Relaxed structures: AgHg2TlS4

The amount of Bi in AgHg2TlS4 was varied, by putting it in place of one Hg atom in cells of 32 and 16 atoms. In each cell the atoms and the lattice relaxed.

AgHg2TlS4 (I-42m), relaxed in r2SCAN+SOC (our DFT code):
{"group": "I-42m", "cell": {"a": 5.918, "c": 11.721}, "sites": [["Ag", "2b", 0, 0, 0.5], ["Hg", "4d", 0, 0.5, 0.25], ["S", "8i", 0.2487, 0.2487, 0.3759], ["Tl", "2a", 0, 0, 0]]}

AgHg2TlS4 (I-42m), relaxed in SCAN+rVV10 (VASP):
{"group": "I-42m", "cell": {"a": 5.888, "c": 11.669}, "sites": [["Ag", "2b", 0, 0, 0.5], ["Hg", "4d", 0, 0.5, 0.25], ["S", "8i", 0.2471, 0.2471, 0.3766], ["Tl", "2a", 0, 0, 0]]}

Bi substituting for Hg in AgHg2TlS4 (I-42m), 12.5% Bi, relaxed in r2SCAN (our DFT code):
{"group": "I-4", "cell": {"a": 8.438, "c": 23.829}, "sites": [["Ag", "8g", 0.2463, 0.7511, 0.3756], ["Bi", "2b", 0, 0, 0.5], ["Hg", "2a", 0, 0, 0], ["Hg", "2c", 0, 0.5, 0.25], ["Hg", "2d", 0, 0.5, 0.75], ["Hg", "4e", 0, 0, 0.2514], ["Hg", "4f", 0, 0.5, 0.0056], ["S", "8g", 0.0029, 0.7492, 0.3129], ["S", "8g", 0.0031, 0.7368, 0.5657], ["S", "8g", 0.0034, 0.2469, 0.0634], ["S", "8g", 0.0097, 0.7513, 0.8116], ["Tl", "8g", 0.2408, 0.7555, 0.1294]]}

Bi substituting for Hg in AgHg2TlS4 (I-42m), 12.5% Bi, relaxed in PBEsol (our DFT code):
{"group": "I-4", "cell": {"a": 8.343, "c": 23.636}, "sites": [["Ag", "8g", 0.2454, 0.7504, 0.3754], ["Bi", "2b", 0, 0, 0.5], ["Hg", "2a", 0, 0, 0], ["Hg", "2c", 0, 0.5, 0.25], ["Hg", "2d", 0, 0.5, 0.75], ["Hg", "4e", 0, 0, 0.2509], ["Hg", "4f", 0, 0.5, 0.0051], ["S", "8g", 0.0006, 0.2645, 0.5663], ["S", "8g", 0.0057, 0.7495, 0.3127], ["S", "8g", 0.0065, 0.247, 0.0635], ["S", "8g", 0.0126, 0.7509, 0.8119], ["Tl", "8g", 0.2412, 0.7551, 0.1292]]}

Bi substituting for Hg in AgHg2TlS4 (I-42m), 12.5% Bi, relaxed in r2SCAN+SOC (our DFT code):
{"group": "I-4", "cell": {"a": 8.418, "c": 23.744}, "sites": [["Ag", "8g", 0.2471, 0.7499, 0.3749], ["Bi", "2b", 0, 0, 0.5], ["Hg", "2a", 0, 0, 0], ["Hg", "2c", 0, 0.5, 0.25], ["Hg", "2d", 0, 0.5, 0.75], ["Hg", "4e", 0, 0, 0.252], ["Hg", "4f", 0, 0.5, 0.005], ["S", "8g", 0.0009, 0.7486, 0.313], ["S", "8g", 0.0026, 0.2472, 0.0632], ["S", "8g", 0.0028, 0.7347, 0.5665], ["S", "8g", 0.0078, 0.752, 0.8112], ["Tl", "8g", 0.2411, 0.7561, 0.129]]}

Bi substituting for Hg in AgHg2TlS4 (I-42m), 12.5% Bi, relaxed in SCAN+rVV10 (VASP):
{"group": "I-4", "cell": {"a": 8.372, "c": 23.634}, "sites": [["Ag", "8g", 0.2455, 0.753, 0.3753], ["Bi", "2b", 0, 0, 0.5], ["Hg", "2a", 0, 0, 0], ["Hg", "2c", 0, 0.5, 0.25], ["Hg", "2d", 0, 0.5, 0.75], ["Hg", "4e", 0, 0, 0.2507], ["Hg", "4f", 0, 0.5, 0.0063], ["S", "8g", 0.0032, 0.7352, 0.566], ["S", "8g", 0.0039, 0.7496, 0.3127], ["S", "8g", 0.0056, 0.2463, 0.0637], ["S", "8g", 0.0106, 0.7509, 0.812], ["Tl", "8g", 0.2399, 0.7549, 0.1295]]}

Bi substituting for Hg in AgHg2TlS4 (I-42m), 25% Bi, relaxed in r2SCAN (our DFT code):
16
Lattice="2.9851 -2.98 -6.0673 2.9851 -2.98 6.0673 -6.0038 -5.9936 0" pbc="T T T"
S -1.605 -7.426 -4.612
S 1.378 -4.564 -4.536
Bi -0.025 -8.965 -3.03
Hg -3.01 -5.985 -2.915
S 1.61 -7.445 -1.467
S 4.343 -4.491 -1.467
S -1.532 -4.434 -1.54
S 1.515 -1.542 -1.54
Ag -3.017 -8.881 0.019
Tl 0.063 -5.858 -0.006
Ag -3.003 -3.09 0.019
Tl -0.08 -0.119 -0.006
S -1.431 -7.524 1.455
S 1.59 -4.393 1.531
Hg -0.008 -2.988 2.929
Hg 2.977 -5.968 3.028

Bi substituting for Hg in AgHg2TlS4 (I-42m), 25% Bi, relaxed in PBEsol (our DFT code):
16
Lattice="2.9601 -2.9526 -5.9954 2.9601 -2.9526 5.9954 -5.9453 -5.9302 0" pbc="T T T"
S -1.574 -7.322 -4.57
S 1.358 -4.532 -4.484
Hg -2.979 -5.924 -2.887
S -1.529 -4.374 -1.515
S 1.517 -1.544 -1.515
S 1.625 -7.386 -1.435
S 4.283 -4.437 -1.435
Ag -2.992 -8.796 0.019
Tl 0.063 -5.807 -0.008
Ag -2.966 -3.052 0.019
Tl -0.075 -0.111 -0.008
S -1.423 -7.479 1.425
S 1.589 -4.338 1.512
Hg -0.006 -2.959 2.902
Bi -2.979 -5.924 2.997
Hg 2.954 -5.912 2.989

Bi substituting for Hg in AgHg2TlS4 (I-42m), 25% Bi, relaxed in r2SCAN+SOC (our DFT code):
16
Lattice="2.9838 -2.9684 -6.0482 2.9838 -2.9684 6.0482 -5.9972 -5.9663 0" pbc="T T T"
S -1.624 -7.392 -4.617
S 1.392 -4.54 -4.517
Hg -3.006 -5.959 -2.917
S -1.512 -4.434 -1.533
S 1.497 -1.517 -1.533
S 1.626 -7.403 -1.445
S 4.327 -4.485 -1.445
Ag -3.026 -8.836 0.021
Tl 0.079 -5.842 -0.008
Ag -2.986 -3.082 0.021
Tl -0.094 -0.109 -0.008
S -1.405 -7.494 1.431
S 1.577 -4.38 1.532
Hg -0.007 -2.976 2.934
Bi -3.006 -5.959 3.021
Hg 2.976 -5.944 3.017
